InVGe2 (R3m)

The starting structure is that of SiGe (F-43m), with Si replaced by equal parts of In and V in one ordered arrangement.

The geometry is from PBEsol (Quantum ESPRESSO, 50 Ry cutoff) under symmetry constraints. Single-point runs followed with r2SCAN (VASP). Values from revPBE (VASP) follow a separate relaxation.

Computing times, on virtual CPUs of a shared server
Method | k-points | One run
PBEsol (Quantum ESPRESSO) | 13×13×13 | 1.7 min on 8 CPUs
revPBE (VASP) | 13×13×13 | not given
r2SCAN (VASP) | 13×13×13 | not given
One run is the wall time to compute the 4-atom cell from scratch, at fixed geometry with those k-points, plus any analysis of its bands, orbitals and charges, which differs between methods.

A machine-learned potential finds that this structure, once disturbed, distorts and gains at least 75 meV per atom. The density of states is a broadened average over interpolated bands, and can be 20% or more from the value at the Fermi level itself. The Fermi velocity is from interpolated bands, which at times puts it 10 to 20% too low.

The crystal is trigonal (R3m). Its primitive cell in extended XYZ format, in Å:
4
Lattice="1.6756 2.9023 0 -1.6756 2.9023 0 0 -1.9349 7.6275" pbc="T T T"
V 0 1.935 2.681
Ge 0 1.935 5.853
Ge 0 0 4.195
In 0 0 0.619

Property | Method and value
Formation energy (eV/atom) | PBEsol gives 0.252, revPBE gives 0.293
Volume per atom (Å³) | PBEsol gives 18.55, revPBE gives 20.16
Density of states at E_F (states/eV per atom) | PBEsol gives 0.50, r2SCAN gives 0.46, revPBE gives 0.56
Mean Fermi velocity (10⁵ m/s) | PBEsol gives 4.1, r2SCAN gives 4.6, revPBE gives 3.7

It has no band gap in PBEsol, and the states at the Fermi level are mainly V d. The machine-learned potential SevenNet-l3i5 has no result, as it relaxes the parent to another structure.

In PBEsol it is unstable against its elements.